Hf2SiC (P4/mmm)

This crystal was modelled from TaC (Fm-3m) by replacing 50% of the C by Si in an ordered pattern, then replacing Ta by Hf.

Structure relaxed by PBE in our DFT code. Relaxed separately: the machine-learned potential PET-OMAD-S, r2SCAN (our DFT code) and PBEsol (VASP).

Computing times, on virtual CPUs of a shared Intel Xeon (Granite Rapids) server
Method | k-points | One run
PBE (our DFT code) | 11×11×8 | 29 s on 1 CPU
PBEsol (VASP) | 11×11×8 | not given
r2SCAN (our DFT code) | 11×11×8 | 65 s on 1 CPU
PET-OMAD-S | n/a | under 1 s on 1 CPU
One run is the wall time to compute the 4-atom cell from scratch, at fixed geometry with those k-points, plus any analysis of its bands, orbitals and charges, which differs between methods.

A machine-learned potential finds that this structure, once disturbed, distorts and gains at least 12 meV per atom. The density of states is a broadened average over interpolated bands, and can be 20% or more from the value at the Fermi level itself. PBE: This metal's phonons change too much with the k-mesh or smearing to give. The formation energy's elemental references include diamond-cubic C.

{"space_group": "P4/mmm (No. 123)", "abc_angstrom": [3.547, 3.547, 5.056], "angles": [90, 90, 90], "sites": [["Si", "1b", 0, 0, 0.5], ["C", "1c", 0.5, 0.5, 0], ["Hf", "1a", 0, 0, 0], ["Hf", "1d", 0.5, 0.5, 0.5]]}

Property | Method and value
Formation energy (eV/atom) | PBE gives −0.381, PET-OMAD-S gives −0.411, PBEsol gives −0.408
Volume per atom (Å³) | PBE gives 15.90, PET-OMAD-S gives 15.46, r2SCAN gives 15.76, PBEsol gives 15.41
Bulk modulus (GPa) | PBE gives 155, PET-OMAD-S gives 173, r2SCAN gives 161
Density of states at E_F (states/eV per atom) | PBE gives 0.16, r2SCAN gives 0.13, PBEsol gives 0.16
Shear modulus (GPa) | PBE gives 96, PET-OMAD-S gives 82, r2SCAN gives 106
Debye temperature from elasticity (K) | PBE gives 399, PET-OMAD-S gives 370, r2SCAN gives 418

It has no band gap in PBE, and the states at the Fermi level are mainly Hf d and C p.

At 0 K, PET-OMAD-S finds it unstable, with imaginary vibration at the zone centre (down to 44i cm⁻¹).